Crystal record: Mg2RuAl (P63/mmc)

Mg2RuAl was built from Mg2RuGa (P63/mmc) by replacing Ga by Al.

How was it computed?
The geometry is from r2SCAN (our DFT code, 500 eV cutoff) under symmetry constraints. Values from PBEsol (our DFT code), the machine-learned potential MACE-MPA-0 and vdW-DF2 (VASP) follow a separate relaxation.

Computing times, on virtual CPUs of a shared Intel Xeon server
Method | k-points | One run
r2SCAN (our DFT code) | 9×9×4 | 54 s on 1 CPU
r2SCAN (VASP) | 9×9×4 | not given
PBEsol (our DFT code) | 9×9×4 | 20 s on 1 CPU
vdW-DF2 (VASP) | 9×9×4 | not given
rSCAN (VASP) | 9×9×4 | not given
HSE06 (our DFT code) | 7×7×3 | 1.8 min on 2 CPUs
HSE12s (our DFT code) | 7×7×3 | 1.8 min on 2 CPUs
MACE-MPA-0 | n/a | under 1 s on 1 CPU
PBEsol+DMFT (w2dynamics) | 10×10×4 | not given
One run is the wall time to compute the 8-atom cell from scratch, at fixed geometry with those k-points, plus any analysis of its bands, orbitals and charges, which differs between methods. DMFT's k-points and times are for primitive cells, which can have fewer atoms, and one run covers its bands and all the iterations of its loop.

vdW-DF2 is the second nonlocal van der Waals functional, made for molecules. The density of states is a broadened average over interpolated bands, and can be 20% or more from the value at the Fermi level itself.

Where are the atoms?
The crystal is hexagonal (P63/mmc). Its primitive cell in extended XYZ format, in Å:
8
Lattice="4.3356 0 0 -2.1678 3.7547 0 0 0 8.6103" pbc="T T T"
Mg 0 2.503 4.992
Mg 2.168 1.252 3.618
Mg 2.168 1.252 0.687
Mg 0 2.503 7.923
Al 0 0 2.153
Al 0 0 6.458
Ru 0 2.503 2.153
Ru 2.168 1.252 6.458

What does the calculation predict?
Formation energy (eV/atom): r2SCAN gives −0.217, PBEsol gives −0.170, MACE-MPA-0 gives −0.246, vdW-DF2 gives −0.344
Volume per atom (Å³): r2SCAN gives 17.52, PBEsol gives 17.36, MACE-MPA-0 gives 17.98, vdW-DF2 gives 18.49
Bulk modulus (GPa): PBEsol gives 90, MACE-MPA-0 gives 85
Density of states at E_F (states/eV per atom): r2SCAN gives 0.44, PBEsol gives 0.46, vdW-DF2 gives 0.50
Highest phonon at Γ (cm⁻¹): PBEsol gives 350, MACE-MPA-0 gives 319

It has no band gap in r2SCAN. It has none in HSE06 or HSE12s either. Dynamical mean-field theory (PBEsol+DMFT in w2dynamics; U = 4.7 eV and J = 0.62 eV on Ru d) describes the paramagnet at 600 K. Such results depend on U and J. The paramagnet is a Fermi liquid. It has a mass enhancement of 1.1 and no large unscreened d moment.

What is known of its stability?
At 0 K, PBEsol finds an imaginary vibration in a supercell of 256 atoms, which may only come from too few k-points.